Tetragonal Cd2Hg2ZnS5 from first principles

The starting structure is that of CdS (F-43m), with 2/5 of the Cd replaced by Hg and 1/5 of the Cd replaced by Zn in one ordered arrangement.

We optimised the atoms and lattice with plane-wave HSE06 in our DFT code, keeping the symmetry. We then ran r2SCAN+SOC (our DFT code) on the result. For comparison we relaxed it with r2SCAN (our DFT code).

Computing times, on virtual CPUs of a shared AMD EPYC server
Method | k-points | One run
HSE06 (our DFT code) | 6×6×6 | 1.8 min on 8 CPUs
HSE06 (VASP) | 4×4×4 | not given
r2SCAN (our DFT code) | 6×6×6 | 1.7 min on 1 CPU
r2SCAN+SOC (our DFT code) | 6×6×6 | 2 min on 2 CPUs
r2SCAN-L (VASP) | 6×6×6 | not given
HSEsol (VASP) | 3×3×3 | not given
One run is the wall time to compute the 10-atom cell from scratch, at fixed geometry with those k-points, plus any analysis of its bands, orbitals and charges, which differs between methods. Semilocal runs correct the energies, forces and stresses of HSE06 (VASP) for a coarse k-mesh, and a single run's time leaves them out.

The formation energy's elemental references include the S8 molecule.

The crystal is tetragonal (I-4m2). Its primitive cell in JSON:
{"lattice_angstrom": [[0.0, -4.0948, 0.0], [4.0948, 0.0, 0.0], [2.0474, -2.0474, 14.5927]], "species": ["S", "S", "S", "S", "S", "Zn", "Cd", "Cd", "Hg", "Hg"], "fractional": [[0.75, 0.25, 0.5], [0.353, 0.853, 0.294], [0.9579, 0.4579, 0.0843], [0.5421, 0.0421, 0.9157], [0.147, 0.647, 0.706], [0.5, 0.5, 0.0], [0.6984, 0.6984, 0.6031], [0.3016, 0.3016, 0.3969], [0.0946, 0.0946, 0.8109], [0.9054, 0.9054, 0.1891]]}

Band gap (eV): HSE06 gives 1.47, r2SCAN gives 0.88, r2SCAN+SOC gives 0.87
Formation energy (eV/atom): HSE06 gives −0.596, r2SCAN gives −0.607
Volume per atom (Å³): HSE06 gives 24.47, r2SCAN gives 24.35
Harmonic-mean electron mass (m_e): r2SCAN gives 0.107, r2SCAN+SOC gives 0.106

In HSE06 the gap is direct; the valence edge is mainly S p; the conduction edge is mainly S s and Hg s. Rev-vdW-DF2 in the program VASP disagrees on the band gap, giving 0.38 eV. PBEsol in our DFT code disagrees on the band gap, giving 0.44 eV.

At 0 K, PBEsol in our DFT code finds no imaginary vibration at the zone centre.